Relaxed structures: Al4TeSe2S

A uniaxial stress strained a sheet of Al4TeSe2S in its plane, at right angles to a shortest lattice vector. Positive strain is tensile. The atoms and the rest of the lattice relaxed, so that the only stress is the imposed one.

A sheet of Al4TeSe2S, relaxed in PBEsol (VASP):
8
Lattice="6.4966 0 0 0 3.7656 0 0 0 18.1506" pbc="T T F"
Se 3.189 1.883 6.522
S 6.431 0 6.668
Al 2.061 0 7.658
Al 5.399 1.883 7.661
Al 2.054 0 10.231
Al 5.403 1.883 10.238
Se 6.43 0 11.407
Te 3.186 1.883 11.655

A sheet of Al4TeSe2S, relaxed in PBEsol+D3 (GPAW):
8
Lattice="6.4746 0 0 0 3.7531 0 0 0 18.1506" pbc="T T F"
Se 3.178 1.877 6.528
S 6.409 0 6.676
Al 2.056 0 7.668
Al 5.378 1.877 7.669
Al 2.05 0 10.224
Al 5.382 1.877 10.23
Se 6.408 0 11.397
Te 3.175 1.877 11.647

A sheet of Al4TeSe2S, relaxed in PBE+D3(BJ) (CP2K):
8
Lattice="6.5191 0 0 0 3.7812 0 0 0 18.1506" pbc="T T F"
Se 3.198 1.891 6.518
S 6.454 0 6.683
Al 2.071 0 7.665
Al 5.413 1.891 7.668
Al 2.066 0 10.226
Al 5.418 1.891 10.23
Se 6.453 0 11.396
Te 3.196 1.891 11.653

A sheet of Al4TeSe2S, +1% uniaxial strain in its plane, at right angles to a shortest lattice vector, relaxed in PBEsol (VASP):
8
Lattice="6.5615 0 0 0 3.7572 0 0 0 18.1506" pbc="T T F"
Se 3.227 1.879 6.534
S 6.5 0 6.67
Al 2.075 0 7.659
Al 5.455 1.879 7.661
Al 2.061 0 10.23
Al 5.457 1.879 10.239
Se 6.497 0 11.408
Te 3.221 1.879 11.639

A sheet of Al4TeSe2S, +1% uniaxial strain in its plane, at right angles to a shortest lattice vector, relaxed in PBEsol+D3 (GPAW):
8
Lattice="6.5395 0 0 0 3.7444 0 0 0 18.1506" pbc="T T F"
Se 3.216 1.872 6.542
S 6.478 0 6.677
Al 2.07 0 7.668
Al 5.434 1.872 7.669
Al 2.057 0 10.223
Al 5.437 1.872 10.231
Se 6.476 0 11.4
Te 3.211 1.872 11.63

A sheet of Al4TeSe2S, +2% uniaxial strain in its plane, at right angles to a shortest lattice vector, relaxed in PBEsol (VASP):
8
Lattice="6.6265 0 0 0 3.7492 0 0 0 18.1506" pbc="T T F"
Se 3.264 1.875 6.546
S 6.568 0 6.673
Al 2.09 0 7.659
Al 5.51 1.875 7.662
Al 2.07 0 10.229
Al 5.511 1.875 10.239
Se 6.564 0 11.407
Te 3.257 1.875 11.625

A sheet of Al4TeSe2S, +2% uniaxial strain in its plane, at right angles to a shortest lattice vector, relaxed in PBEsol+D3 (GPAW):
8
Lattice="6.6043 0 0 0 3.7364 0 0 0 18.1506" pbc="T T F"
Se 3.253 1.868 6.555
S 6.546 0 6.679
Al 2.084 0 7.668
Al 5.491 1.868 7.67
Al 2.064 0 10.222
Al 5.491 1.868 10.232
Se 6.542 0 11.4
Te 3.246 1.868 11.614

A sheet of Al4TeSe2S, +4% uniaxial strain in its plane, at right angles to a shortest lattice vector, relaxed in PBEsol (VASP):
8
Lattice="6.7564 0 0 0 3.7354 0 0 0 18.1506" pbc="T T F"
Se 3.336 1.868 6.569
S 6.705 0 6.683
Al 2.124 0 7.659
Al 5.621 1.868 7.662
Al 2.092 0 10.228
Al 5.615 1.868 10.239
Se 6.698 0 11.401
Te 3.327 1.868 11.599

A sheet of Al4TeSe2S, +4% uniaxial strain in its plane, at right angles to a shortest lattice vector, relaxed in PBEsol+D3 (GPAW):
8
Lattice="6.7338 0 0 0 3.7222 0 0 0 18.1506" pbc="T T F"
Se 3.326 1.861 6.581
S 6.683 0 6.687
Al 2.115 0 7.668
Al 5.602 1.861 7.671
Al 2.083 0 10.22
Al 5.597 1.861 10.232
Se 6.676 0 11.397
Te 3.317 1.861 11.585

A sheet of Al4TeSe2S, +4% uniaxial strain in its plane, at right angles to a shortest lattice vector, relaxed in r2SCAN (GPAW):
8
Lattice="6.8245 0 0 0 3.7713 0 0 0 18.1506" pbc="T T F"
Se 3.366 1.886 6.593
S 6.773 0 6.721
Al 2.153 0 7.658
Al 5.672 1.886 7.661
Al 2.121 0 10.23
Al 5.666 1.886 10.239
Se 6.766 0 11.36
Te 3.359 1.886 11.578

A sheet of Al4TeSe2S, +4% uniaxial strain in its plane, at right angles to a shortest lattice vector, relaxed in PBE+D3(BJ) (CP2K):
8
Lattice="6.7799 0 0 0 3.7526 0 0 0 18.1506" pbc="T T F"
Se 3.345 1.876 6.564
S 6.729 0 6.697
Al 2.136 0 7.666
Al 5.638 1.876 7.669
Al 2.105 0 10.222
Al 5.63 1.876 10.232
Se 6.722 0 11.391
Te 3.336 1.876 11.599

A sheet of Al4TeSe2S, +4% uniaxial strain in its plane, at right angles to a shortest lattice vector, other dimensions held, relaxed in PBEsol (VASP):
8
Lattice="6.7564 0 0 0 3.7657 0 0 0 18.1506" pbc="T T F"
Se 3.333 1.883 6.577
S 6.702 0 6.69
Al 2.124 0 7.66
Al 5.623 1.883 7.662
Al 2.095 0 10.228
Al 5.62 1.883 10.238
Se 6.695 0 11.394
Te 3.325 1.883 11.59

A sheet of Al4TeSe2S, +4% uniaxial strain in its plane, at right angles to a shortest lattice vector, other dimensions held, relaxed in PBEsol+D3 (GPAW):
8
Lattice="6.7338 0 0 0 3.753 0 0 0 18.1506" pbc="T T F"
Se 3.323 1.877 6.589
S 6.68 0 6.694
Al 2.116 0 7.669
Al 5.605 1.877 7.67
Al 2.086 0 10.22
Al 5.602 1.877 10.231
Se 6.673 0 11.39
Te 3.315 1.877 11.576
